Computed properties of Ta3Nb3CN2 (P3)

Ta3Nb3CN2 was modelled from TaNbN (P31m; itself made from Ta2N by substitution) by replacing 33.3% of the N by C in an ordered pattern.

The geometry is from r2SCAN (VASP, 520 eV cutoff) under symmetry constraints. Values from the machine-learned potential PET-MAD-S 1.6 follow a separate relaxation.

Computing times, on virtual CPUs of a shared server
Method | k-points | One run
r2SCAN (VASP) | 7×7×6 | not given
r2SCAN (GPAW) | 7×7×6 | 5.1 min on 6 CPUs
LAK (VASP) | 7×7×6 | not given
PET-MAD-S 1.6 | n/a | under 1 s on 1 CPU
One run is the wall time to compute the 9-atom cell from scratch, at fixed geometry with those k-points, plus any analysis of its bands, orbitals and charges, which differs between methods.

The density of states is a broadened average over interpolated bands, and can be 20% or more from the value at the Fermi level itself. The formation energy's elemental references include diamond-cubic C.

The crystal is trigonal (P3). Its primitive cell in JSON:
{"lattice_angstrom": [[2.6677, -4.6207, 0.0], [-5.3355, 0.0, 0.0], [0.0, 0.0, -4.9428]], "species": ["C", "N", "N", "Nb", "Nb", "Nb", "Ta", "Ta", "Ta"], "fractional": [[0.6667, 0.3333, 0.5009], [0.3333, 0.6667, 0.5033], [0.0, 0.0, 0.9983], [0.3356, 0.3371, 0.2458], [0.6629, 0.9984, 0.2458], [0.0016, 0.6644, 0.2458], [0.6636, 0.6643, 0.7534], [0.3357, 0.9994, 0.7534], [0.0006, 0.3364, 0.7534]]}

Method | Formation energy (eV/atom) | Volume per atom (Å³) | Bulk modulus (GPa) | Density of states within 0.4 eV of E_F (states/eV per atom)
r2SCAN | −0.950 | 13.54 | n/a | 0.31
PET-MAD-S 1.6 | −0.938 | 13.56 | 227 | n/a

It has no band gap in r2SCAN, and the states at the Fermi level are mainly Nb d and Ta d.

At 0 K, PET-MAD-S 1.6 finds no imaginary vibration in a supercell of 72 atoms. Its r2SCAN energy of mixing from TaNbN and TaNbC in the P31m structure is −25 meV/atom.